W3H8 (Cmmm)

This crystal was built from W3O8 (Cm) by replacing O by H.

We optimised the atoms and lattice with plane-wave PBE in VASP, keeping the symmetry. For comparison we relaxed it with the machine-learned potential PET-OMAD-S.

Computing times, on virtual CPUs of a shared server
Method | k-points | One run
PBE (VASP) | 7×7×10 | 2.3 min on 1 CPU
PET-OMAD-S | n/a | under 1 s on 1 CPU
One run is the wall time to compute the 11-atom cell from scratch, at fixed geometry with those k-points, plus any analysis of its bands, orbitals and charges, which differs between methods.

A machine-learned potential finds that this structure, once disturbed, distorts and gains at least 190 meV per atom. The density of states is a broadened average over interpolated bands, and can be 20% or more from the value at the Fermi level itself.

The crystal is orthorhombic (Cmmm). Its primitive cell in POSCAR format:
W3H8
1.0
-2.7729 0 4.8467
5.5792 0 -0.2283
0 3.4595 0
H W
8 3
Direct
0.9836 0.6705 0
0.0164 0.3295 0
0.6705 0.9836 0
0.3295 0.0164 0
0.5 0.5 0
0 0 0.5
0.3779 0.6221 0.5
0.6221 0.3779 0.5
0.6848 0.3152 0
0.3152 0.6848 0
0 0 0

At 0 K, PET-OMAD-S finds it unstable, with imaginary vibration at the zone centre (down to 910i cm⁻¹). In PBE it is unstable against its elements.

Formation energy (eV/atom): PBE gives 0.546
Volume per atom (Å³): PBE gives 8.31, PET-OMAD-S gives 8.13
Density of states within 0.4 eV of E_F (states/eV per atom): PBE gives 0.36

It has no band gap in PBE, and the states at the Fermi level are mainly W d.